Relaxed structures: Al2In2N2PAs

Biaxial strain was applied to Al2In2N2PAs in the (100) plane. Positive strain is tensile. Indices refer to the conventional cell of the ordered crystal (Pmm2). The atoms and the rest of the lattice relaxed, so that the only stress is the imposed one.

Al2In2N2PAs (Pmm2), relaxed in TM (VASP):
{"group": "Pmm2", "cell": {"a": 3.869, "b": 6.868, "c": 5.286}, "sites": [["Al", "1c", 0.5, 0, 0.5599], ["Al", "1d", 0.5, 0.5, 0.5464], ["As", "1a", 0, 0, 0.2871], ["In", "2g", 0, 0.2584, 0.9347], ["N", "2h", 0.5, 0.2526, 0.7215], ["P", "1b", 0, 0.5, 0.2942]]}

Al2In2N2PAs (Pmm2), -1% biaxial strain in the (100) plane, relaxed in r2SCAN (our DFT code):
{"group": "Pmm2", "cell": {"a": 3.86, "b": 7.026, "c": 5.181}, "sites": [["Al", "1c", 0.5, 0, 0.5588], ["Al", "1d", 0.5, 0.5, 0.5443], ["As", "1a", 0, 0, 0.2861], ["In", "2g", 0, 0.2562, 0.941], ["N", "2h", 0.5, 0.2528, 0.7199], ["P", "1b", 0, 0.5, 0.2887]]}

Al2In2N2PAs (Pmm2), -1% biaxial strain in the (100) plane, relaxed in PBEsol (our DFT code):
{"group": "Pmm2", "cell": {"a": 3.894, "b": 6.827, "c": 5.254}, "sites": [["Al", "1c", 0.5, 0, 0.5596], ["Al", "1d", 0.5, 0.5, 0.5457], ["As", "1a", 0, 0, 0.2881], ["In", "2g", 0, 0.2579, 0.9325], ["N", "2h", 0.5, 0.2526, 0.7241], ["P", "1b", 0, 0.5, 0.2935]]}

Al2In2N2PAs (Pmm2), -1% biaxial strain in the (100) plane, relaxed in TM (VASP):
{"group": "Pmm2", "cell": {"a": 3.91, "b": 6.8, "c": 5.232}, "sites": [["Al", "1c", 0.5, 0, 0.5594], ["Al", "1d", 0.5, 0.5, 0.5458], ["As", "1a", 0, 0, 0.2896], ["In", "2g", 0, 0.2585, 0.9308], ["N", "2h", 0.5, 0.2526, 0.7233], ["P", "1b", 0, 0.5, 0.297]]}

Al2In2N2PAs (Pmm2), -1% biaxial strain in the (100) plane, relaxed in HSE06 (our DFT code):
{"group": "Pmm2", "cell": {"a": 3.847, "b": 7.071, "c": 5.135}, "sites": [["Al", "1c", 0.5, 0, 0.5595], ["Al", "1d", 0.5, 0.5, 0.5443], ["As", "1a", 0, 0, 0.2846], ["In", "2g", 0, 0.2562, 0.9423], ["N", "2h", 0.5, 0.2529, 0.7199], ["P", "1b", 0, 0.5, 0.2871]]}

Al2In2N2PAs (Pmm2), +1% biaxial strain in the (100) plane, relaxed in r2SCAN (our DFT code):
{"group": "Pmm2", "cell": {"a": 3.795, "b": 7.168, "c": 5.285}, "sites": [["Al", "1c", 0.5, 0, 0.5589], ["Al", "1d", 0.5, 0.5, 0.5445], ["As", "1a", 0, 0, 0.282], ["In", "2g", 0, 0.2559, 0.9472], ["N", "2h", 0.5, 0.2529, 0.7181], ["P", "1b", 0, 0.5, 0.284]]}

Al2In2N2PAs (Pmm2), +1% biaxial strain in the (100) plane, relaxed in PBEsol (our DFT code):
{"group": "Pmm2", "cell": {"a": 3.812, "b": 6.965, "c": 5.36}, "sites": [["Al", "1c", 0.5, 0, 0.5602], ["Al", "1d", 0.5, 0.5, 0.5458], ["As", "1a", 0, 0, 0.2837], ["In", "2g", 0, 0.257, 0.9402], ["N", "2h", 0.5, 0.2528, 0.7212], ["P", "1b", 0, 0.5, 0.2875]]}

Al2In2N2PAs (Pmm2), +1% biaxial strain in the (100) plane, relaxed in TM (VASP):
{"group": "Pmm2", "cell": {"a": 3.828, "b": 6.937, "c": 5.338}, "sites": [["Al", "1c", 0.5, 0, 0.5599], ["Al", "1d", 0.5, 0.5, 0.5463], ["As", "1a", 0, 0, 0.2848], ["In", "2g", 0, 0.2584, 0.9388], ["N", "2h", 0.5, 0.2528, 0.72], ["P", "1b", 0, 0.5, 0.2914]]}

Al2In2N2PAs (Pmm2), +1% biaxial strain in the (100) plane, relaxed in HSE06 (our DFT code):
{"group": "Pmm2", "cell": {"a": 3.789, "b": 7.214, "c": 5.239}, "sites": [["Al", "1c", 0.5, 0, 0.5597], ["Al", "1d", 0.5, 0.5, 0.5447], ["As", "1a", 0, 0, 0.2806], ["In", "2g", 0, 0.2559, 0.9477], ["N", "2h", 0.5, 0.253, 0.7185], ["P", "1b", 0, 0.5, 0.2825]]}

Al2In2N2PAs (Pmm2), +2% biaxial strain in the (100) plane, relaxed in r2SCAN (our DFT code):
{"group": "Pmm2", "cell": {"a": 3.768, "b": 7.239, "c": 5.338}, "sites": [["Al", "1c", 0.5, 0, 0.5586], ["Al", "1d", 0.5, 0.5, 0.5444], ["As", "1a", 0, 0, 0.2801], ["In", "2g", 0, 0.2558, 0.9499], ["N", "2h", 0.5, 0.2529, 0.7175], ["P", "1b", 0, 0.5, 0.2821]]}

Al2In2N2PAs (Pmm2), +2% biaxial strain in the (100) plane, relaxed in PBEsol (our DFT code):
{"group": "Pmm2", "cell": {"a": 3.777, "b": 7.034, "c": 5.414}, "sites": [["Al", "1c", 0.5, 0, 0.5603], ["Al", "1d", 0.5, 0.5, 0.5457], ["As", "1a", 0, 0, 0.2819], ["In", "2g", 0, 0.2566, 0.9435], ["N", "2h", 0.5, 0.2529, 0.7202], ["P", "1b", 0, 0.5, 0.2847]]}

Al2In2N2PAs (Pmm2), +2% biaxial strain in the (100) plane, relaxed in TM (VASP):
{"group": "Pmm2", "cell": {"a": 3.789, "b": 7.006, "c": 5.391}, "sites": [["Al", "1c", 0.5, 0, 0.5601], ["Al", "1d", 0.5, 0.5, 0.5456], ["As", "1a", 0, 0, 0.2833], ["In", "2g", 0, 0.2573, 0.9433], ["N", "2h", 0.5, 0.2529, 0.7184], ["P", "1b", 0, 0.5, 0.2877]]}

Al2In2N2PAs (Pmm2), +2% biaxial strain in the (100) plane, relaxed in HSE06 (our DFT code):
{"group": "Pmm2", "cell": {"a": 3.764, "b": 7.286, "c": 5.291}, "sites": [["Al", "1c", 0.5, 0, 0.5595], ["Al", "1d", 0.5, 0.5, 0.5447], ["As", "1a", 0, 0, 0.2787], ["In", "2g", 0, 0.2559, 0.9501], ["N", "2h", 0.5, 0.253, 0.7181], ["P", "1b", 0, 0.5, 0.2807]]}

Al2In2N2PAs (Pmm2), +2% biaxial strain in the (100) plane, relaxed in HISS (our DFT code):
{"group": "Pmm2", "cell": {"a": 3.736, "b": 7.27, "c": 5.258}, "sites": [["Al", "1c", 0.5, 0, 0.5587], ["Al", "1d", 0.5, 0.5, 0.5444], ["As", "1a", 0, 0, 0.2771], ["In", "2g", 0, 0.2557, 0.951], ["N", "2h", 0.5, 0.253, 0.7195], ["P", "1b", 0, 0.5, 0.2787]]}

Al2In2N2PAs (Pmm2), +2% biaxial strain in the (100) plane, relaxed in LDA (CP2K):
{"group": "Pmm2", "cell": {"a": 3.75, "b": 7.011, "c": 5.371}, "sites": [["Al", "1c", 0.5, 0, 0.5593], ["Al", "1d", 0.5, 0.5, 0.5454], ["As", "1a", 0, 0, 0.2822], ["In", "2g", 0, 0.2567, 0.9449], ["N", "2h", 0.5, 0.2528, 0.7191], ["P", "1b", 0, 0.5, 0.285]]}

Al2In2N2PAs (Pmm2), +2% biaxial strain in the (100) plane, other dimensions held, relaxed in r2SCAN (our DFT code):
{"group": "Pmm2", "cell": {"a": 3.825, "b": 7.239, "c": 5.338}, "sites": [["Al", "1c", 0.5, 0, 0.5581], ["Al", "1d", 0.5, 0.5, 0.5443], ["As", "1a", 0, 0, 0.2815], ["In", "2g", 0, 0.2559, 0.9482], ["N", "2h", 0.5, 0.2528, 0.718], ["P", "1b", 0, 0.5, 0.2837]]}

Al2In2N2PAs (Pmm2), +2% biaxial strain in the (100) plane, other dimensions held, relaxed in PBEsol (our DFT code):
{"group": "Pmm2", "cell": {"a": 3.854, "b": 7.034, "c": 5.414}, "sites": [["Al", "1c", 0.5, 0, 0.56], ["Al", "1d", 0.5, 0.5, 0.5458], ["As", "1a", 0, 0, 0.2839], ["In", "2g", 0, 0.2569, 0.9408], ["N", "2h", 0.5, 0.2528, 0.7208], ["P", "1b", 0, 0.5, 0.2873]]}

Al2In2N2PAs (Pmm2), +2% biaxial strain in the (100) plane, other dimensions held, relaxed in TM (VASP):
{"group": "Pmm2", "cell": {"a": 3.869, "b": 7.006, "c": 5.391}, "sites": [["Al", "1c", 0.5, 0, 0.56], ["Al", "1d", 0.5, 0.5, 0.5458], ["As", "1a", 0, 0, 0.2858], ["In", "2g", 0, 0.2572, 0.9396], ["N", "2h", 0.5, 0.2528, 0.7194], ["P", "1b", 0, 0.5, 0.2904]]}

Al2In2N2PAs (Pmm2), +2% biaxial strain in the (100) plane, other dimensions held, relaxed in HSE06 (our DFT code):
{"group": "Pmm2", "cell": {"a": 3.817, "b": 7.286, "c": 5.291}, "sites": [["Al", "1c", 0.5, 0, 0.5589], ["Al", "1d", 0.5, 0.5, 0.5443], ["As", "1a", 0, 0, 0.2801], ["In", "2g", 0, 0.2558, 0.9488], ["N", "2h", 0.5, 0.253, 0.7186], ["P", "1b", 0, 0.5, 0.282]]}
